Relaxed structures: Hf2TiTe6

One point defect at a time was put into Hf2TiTe6: Te-on-Ti antisite; Hf-on-Ti antisite; Cu interstitial. The perfect cell has 36 atoms. Its lattice was held, and the atoms relaxed.

Hf2TiTe6 (R-3), relaxed in r2SCAN+D3(BJ):
{"group": "R-3", "cell": {"a": 6.772, "c": 20.123}, "sites": [["Hf", "6c", 0, 0, 0.3332], ["Te", "18f", 0.0004, 0.6751, 0.0859], ["Ti", "3a", 0, 0, 0]]}

Hf2TiTe6 (R-3), relaxed in rVV10:
{"group": "R-3", "cell": {"a": 6.852, "c": 20.097}, "sites": [["Hf", "6c", 0, 0, 0.3332], ["Te", "18f", 0.0004, 0.6752, 0.0874], ["Ti", "3a", 0, 0, 0]]}

Hf2TiTe6 (R-3), relaxed in r2SCAN+D3(BJ)-ATM:
{"group": "R-3", "cell": {"a": 6.787, "c": 20.264}, "sites": [["Hf", "6c", 0, 0, 0.3332], ["Te", "18f", 0.0004, 0.6751, 0.0852], ["Ti", "3a", 0, 0, 0]]}

A neutral Te-on-Ti antisite in Hf2TiTe6 (R-3), 36-atom cell, relaxed in r2SCAN+D3(BJ):
{"group": "R-3", "cell": {"a": 13.544, "c": 20.123}, "sites": [["Hf", "6c", 0, 0, 0.3331], ["Hf", "18f", 0.0063, 0.5034, 0.3331], ["Te", "3a", 0, 0, 0], ["Te", "18f", 0.0001, 0.3378, 0.9141], ["Te", "18f", 0.0005, 0.8256, 0.912], ["Te", "18f", 0.0064, 0.8357, 0.2469], ["Te", "18f", 0.0069, 0.1705, 0.42], ["Ti", "9e", 0, 0.5, 0]]}

A neutral Te-on-Ti antisite in Hf2TiTe6 (R-3), 36-atom cell, relaxed in rVV10:
{"group": "R-3", "cell": {"a": 13.704, "c": 20.097}, "sites": [["Hf", "6c", 0, 0, 0.3329], ["Hf", "18f", 0.0071, 0.504, 0.3332], ["Te", "3a", 0, 0, 0], ["Te", "18f", 0.0001, 0.6624, 0.0874], ["Te", "18f", 0.0006, 0.8239, 0.9101], ["Te", "18f", 0.0068, 0.8361, 0.2452], ["Te", "18f", 0.0073, 0.1704, 0.4216], ["Ti", "9e", 0, 0.5, 0]]}

A neutral Hf-on-Ti antisite in Hf2TiTe6 (R-3), 36-atom cell, relaxed in r2SCAN+D3(BJ):
{"group": "R-3", "cell": {"a": 13.544, "c": 20.123}, "sites": [["Hf", "3a", 0, 0, 0], ["Hf", "6c", 0, 0, 0.3331], ["Hf", "18f", 0.0016, 0.5012, 0.3333], ["Te", "18f", 0.0003, 0.6625, 0.0857], ["Te", "18f", 0.0003, 0.833, 0.9123], ["Te", "18f", 0.0045, 0.8337, 0.2473], ["Te", "18f", 0.0048, 0.1705, 0.4193], ["Ti", "9e", 0, 0.5, 0]]}

A neutral Hf-on-Ti antisite in Hf2TiTe6 (R-3), 36-atom cell, relaxed in rVV10:
{"group": "R-3", "cell": {"a": 13.704, "c": 20.097}, "sites": [["Hf", "3a", 0, 0, 0], ["Hf", "6c", 0, 0, 0.333], ["Hf", "18f", 0.0018, 0.5013, 0.3333], ["Te", "18f", 0.0004, 0.833, 0.9108], ["Te", "18f", 0.0004, 0.6626, 0.0872], ["Te", "18f", 0.0045, 0.8337, 0.2457], ["Te", "18f", 0.0049, 0.1705, 0.4209], ["Ti", "9e", 0, 0.5, 0]]}

A neutral Cu interstitial in Hf2TiTe6 (R-3), 36-atom cell, relaxed in r2SCAN+D3(BJ):
{"group": "R-3", "cell": {"a": 13.544, "c": 20.123}, "sites": [["Cu", "3a", 0, 0, 0], ["Hf", "6c", 0, 0, 0.1641], ["Hf", "18f", 0.0011, 0.5036, 0.1671], ["Te", "18f", 0.0006, 0.1627, 0.5861], ["Te", "18f", 0.0024, 0.33, 0.7476], ["Te", "18f", 0.0033, 0.1728, 0.9211], ["Te", "18f", 0.0042, 0.8349, 0.7485], ["Ti", "3b", 0, 0, 0.5], ["Ti", "9d", 0, 0.5, 0.5]]}

A neutral Cu interstitial in Hf2TiTe6 (R-3), 36-atom cell, relaxed in rVV10:
{"group": "R-3", "cell": {"a": 13.704, "c": 20.097}, "sites": [["Cu", "3a", 0, 0, 0], ["Hf", "6c", 0, 0, 0.1638], ["Hf", "18f", 0.0016, 0.5044, 0.1666], ["Te", "18f", 0.0011, 0.1627, 0.5878], ["Te", "18f", 0.0023, 0.3301, 0.7461], ["Te", "18f", 0.0032, 0.1741, 0.922], ["Te", "18f", 0.0042, 0.8351, 0.747], ["Ti", "3b", 0, 0, 0.5], ["Ti", "9d", 0, 0.5, 0.5]]}

A neutral Cu interstitial in Hf2TiTe6 (R-3), 36-atom cell, relaxed in r2SCAN+D3(BJ)-ATM:
{"group": "R-3", "cell": {"a": 13.573, "c": 20.264}, "sites": [["Cu", "3a", 0, 0, 0], ["Hf", "6c", 0, 0, 0.164], ["Hf", "18f", 0.001, 0.5035, 0.1672], ["Te", "18f", 0.0005, 0.1627, 0.5855], ["Te", "18f", 0.0024, 0.3299, 0.7483], ["Te", "18f", 0.0034, 0.1726, 0.9207], ["Te", "18f", 0.0042, 0.835, 0.7493], ["Ti", "3b", 0, 0, 0.5], ["Ti", "9d", 0, 0.5, 0.5]]}
